Relaxed structures: MnFeCoNi

Biaxial strain was applied to MnFeCoNi in the (0001) plane. Positive strain is tensile. The atoms and the rest of the lattice relaxed, so that the only stress is the imposed one.

MnFeCoNi (R3m), +1.5% biaxial strain in the (0001) plane, spin-polarized, relaxed in PBEsol (VASP):
{"group": "R3m", "cell": {"a": 2.474, "c": 23.993}, "sites": [["Co", "3a", 0, 0, 0.7482], ["Fe", "3a", 0, 0, 0.4995], ["Mn", "3a", 0, 0, 0.0014], ["Ni", "3a", 0, 0, 0.2509]]}

MnFeCoNi (R3m), +3% biaxial strain in the (0001) plane, spin-polarized, relaxed in PBEsol (VASP):
{"group": "R3m", "cell": {"a": 2.511, "c": 23.828}, "sites": [["Co", "3a", 0, 0, 0.7481], ["Fe", "3a", 0, 0, 0.4996], ["Mn", "3a", 0, 0, 0.0014], ["Ni", "3a", 0, 0, 0.2509]]}

MnFeCoNi (R3m), +4.5% biaxial strain in the (0001) plane, spin-polarized, relaxed in PBEsol (VASP):
{"group": "R3m", "cell": {"a": 2.547, "c": 23.645}, "sites": [["Co", "3a", 0, 0, 0.7481], ["Fe", "3a", 0, 0, 0.4997], ["Mn", "3a", 0, 0, 0.0013], ["Ni", "3a", 0, 0, 0.2509]]}

MnFeCoNi (R3m), +4.5% biaxial strain in the (0001) plane, other dimensions held, spin-polarized, relaxed in PBEsol (VASP):
{"group": "R3m", "cell": {"a": 2.547, "c": 24.153}, "sites": [["Co", "3a", 0, 0, 0.7478], ["Fe", "3a", 0, 0, 0.4997], ["Mn", "3a", 0, 0, 0.0015], ["Ni", "3a", 0, 0, 0.251]]}
